ZnCdSe2O6 (P21/c)

This crystal was modelled from CdSeO3 (Pnma) by replacing 50% of the Cd by Zn in an ordered pattern.

Structure relaxed by PBEsol in the program Quantum ESPRESSO. Also run on that structure: the hybrid HSE06 (VASP). Relaxed separately: the machine-learned potential SevenNet-0.

Computing times, on virtual CPUs of a shared server
Method | k-points | One run
PBEsol (Quantum ESPRESSO) | 3×3×4 | 2.6 min on 6 CPUs
r2SCAN (VASP) | 3×3×4 | not given
HSE06 (VASP) | 2×2×2 | not given
SevenNet-0 | n/a | 1.1 s on 1 CPU
One run is the wall time to compute the 20-atom cell from scratch, at fixed geometry with those k-points, plus any analysis of its bands, orbitals and charges, which differs between methods.

The HSE06 k-mesh misses a band edge, which was reached by a step of 0.39 eV along the PBEsol bands.

The crystal is monoclinic (P21/c). Its primitive cell in extended XYZ format, in Å:
20
Lattice="0 6.0927 0 7.8631 0 -0.029 0.0189 0 -5.1524" pbc="T T T"
O 3.334 1.019 -3.375
O 4.615 1.895 -0.642
O 0.626 4.066 -4.368
O 7.189 4.941 -1.978
O 4.548 5.074 -1.807
O 3.267 4.198 -4.54
O 7.256 2.027 -0.813
O 0.693 1.151 -3.203
O 2.108 0.532 -0.992
O 6.049 2.514 -3.583
O 1.833 3.578 -1.599
O 5.774 5.561 -4.19
Se 5.876 5.953 -2.511
Se 1.953 3.186 -5.073
Se 5.929 2.907 -0.109
Se 2.006 0.14 -2.67
Zn 3.932 0 -0.015
Zn 0.009 3.046 -2.576
Cd 3.941 3.046 -2.591
Cd 0 0 0

At 0 K, SevenNet-0 finds no imaginary vibration in a supercell of 80 atoms.

Band gap (eV): PBEsol gives 3.31, HSE06 gives 4.87
Formation energy (eV/atom): PBEsol gives −1.077, SevenNet-0 gives −1.044
Volume per atom (Å³): PBEsol gives 12.34, SevenNet-0 gives 13.20
Bulk modulus (GPa): SevenNet-0 gives 72

In PBEsol the gap is indirect; the valence edge is mainly O p.